Relaxed structures: Sr2ZrRuO6

Hydrostatic pressure was applied to Sr2ZrRuO6. The atoms and the lattice relaxed at each pressure.

Sr2ZrRuO6 (I4/m), spin-polarized, relaxed in PBEsol (VASP):
{"group": "I4/m", "cell": {"a": 5.636, "c": 8.075}, "sites": [["O", "4e", 0, 0, 0.2556], ["O", "8h", 0.2035, 0.2845, 0.5], ["Ru", "2b", 0, 0, 0.5], ["Sr", "4d", 0, 0.5, 0.25], ["Zr", "2a", 0, 0, 0]]}

Sr2ZrRuO6 (I4/m), at 1.5 GPa, spin-polarized, relaxed in PBEsol (VASP):
{"group": "I4/m", "cell": {"a": 5.618, "c": 8.058}, "sites": [["O", "4e", 0, 0, 0.2556], ["O", "8h", 0.2023, 0.2857, 0.5], ["Ru", "2b", 0, 0, 0.5], ["Sr", "4d", 0, 0.5, 0.25], ["Zr", "2a", 0, 0, 0]]}

Sr2ZrRuO6 (I4/m), at 1.5 GPa, spin-polarized, relaxed in r2SCAN (VASP):
{"group": "I4/m", "cell": {"a": 5.649, "c": 8.107}, "sites": [["O", "4e", 0, 0, 0.255], ["O", "8h", 0.2035, 0.2853, 0.5], ["Ru", "2b", 0, 0, 0.5], ["Sr", "4d", 0, 0.5, 0.25], ["Zr", "2a", 0, 0, 0]]}

Sr2ZrRuO6 (I4/m), at 3 GPa, spin-polarized, relaxed in PBEsol (VASP):
{"group": "I4/m", "cell": {"a": 5.601, "c": 8.041}, "sites": [["O", "4e", 0, 0, 0.2556], ["O", "8h", 0.2013, 0.2867, 0.5], ["Ru", "2b", 0, 0, 0.5], ["Sr", "4d", 0, 0.5, 0.25], ["Zr", "2a", 0, 0, 0]]}

Sr2ZrRuO6 (I4/m), at 3 GPa, spin-polarized, relaxed in r2SCAN (VASP):
{"group": "I4/m", "cell": {"a": 5.632, "c": 8.09}, "sites": [["O", "4e", 0, 0, 0.255], ["O", "8h", 0.2024, 0.2863, 0.5], ["Ru", "2b", 0, 0, 0.5], ["Sr", "4d", 0, 0.5, 0.25], ["Zr", "2a", 0, 0, 0]]}

Sr2ZrRuO6 (I4/m), at 4.5 GPa, spin-polarized, relaxed in PBEsol (VASP):
{"group": "I4/m", "cell": {"a": 5.584, "c": 8.025}, "sites": [["O", "4e", 0, 0, 0.2556], ["O", "8h", 0.2003, 0.2876, 0.5], ["Ru", "2b", 0, 0, 0.5], ["Sr", "4d", 0, 0.5, 0.25], ["Zr", "2a", 0, 0, 0]]}

Sr2ZrRuO6 (I4/m), at 4.5 GPa, spin-polarized, relaxed in r2SCAN (VASP):
{"group": "I4/m", "cell": {"a": 5.615, "c": 8.075}, "sites": [["O", "4e", 0, 0, 0.255], ["O", "8h", 0.2015, 0.2872, 0.5], ["Ru", "2b", 0, 0, 0.5], ["Sr", "4d", 0, 0.5, 0.25], ["Zr", "2a", 0, 0, 0]]}
